Computed properties of Ni6SnSb (Fm-3m)

This crystal was built from Ni3Sn (Pm-3m) by making a 1 + 1 superlattice of Sn and Sb (111) planes.

VASP relaxed the cell in r2SCAN, with PBE PAW potentials (Ni, Sn_d, Sb), a 450 eV cutoff, Gaussian smearing of 0.1 eV. That geometry also served for RPA@r2SCAN (VASP). A copy was also relaxed with PBEsol (VASP) and the machine-learned potential PET-OMat-S.

Computing times, on virtual CPUs of a shared Intel Xeon server
Method | k-points | One run
r2SCAN (VASP) | 10×10×10 | not given
r2SCAN (GPAW) | 10×10×10 | 4 min on 8 CPUs
PBEsol (VASP) | 10×10×10 | not given
MS2 (VASP) | 10×10×10 | not given
RPA@r2SCAN (VASP) | n/a | not given
PET-OMat-S | n/a | under 1 s on 1 CPU
PBEsol+DMFT (w2dynamics) | 8×8×8 | not given
One run is the wall time to compute the 8-atom cell from scratch, at fixed geometry with those k-points, plus any analysis of its bands, orbitals and charges, which differs between methods. The RPA's time for a cell covers about twenty starts of its program, on the primitive cell and several k-meshes, which count as one run. DMFT's k-points and times are for primitive cells, which can have fewer atoms, and one run covers its bands and all the iterations of its loop.

The properties listed below are for a state with no moment on Ni. The RPA's numerical error is about 5 meV per atom in a crystal with a clear gap and 15 in one without, or at times three times that, so it doesn't resolve smaller differences. Its formation energies count from magnetic elements whose own energies can be 0.1 to 0.2 eV per atom off. The density of states is a broadened average over interpolated bands, and can be 20% or more from the value at the Fermi level itself.

Property | r2SCAN | PBEsol | RPA@r2SCAN | PET-OMat-S
Formation energy (eV/atom) | −0.133 | −0.219 | −0.173 | −0.166
Volume per atom (Å³) | 12.56 | 12.43 | n/a | 12.88
Bulk modulus (GPa) | n/a | n/a | n/a | 167
Density of states within 0.4 eV of E_F (states/eV per atom) | 0.62 | 0.63 | n/a | n/a

It has no band gap in r2SCAN, and the states at the Fermi level are mainly Ni d. Dynamical mean-field theory (PBEsol+DMFT in w2dynamics; U = 8.5 eV and J = 0.93 eV on Ni d; a static U of 2 eV on Sb p) describes the paramagnet at 600 K. Such results depend on U and J, and some true Mott insulators stay metals. The paramagnet is a Fermi liquid. It has a mass enhancement of 1.5 and no large unscreened d moment.

At 0 K, PET-OMat-S finds no imaginary vibration in a supercell of 64 atoms.

The crystal is cubic, Fm-3m (No. 225), with a = 7.380 Å. Its sites are Ni 24d (0, 1/4, 1/4); Sb 4a (0, 0, 0); Sn 4b (0, 0, 1/2).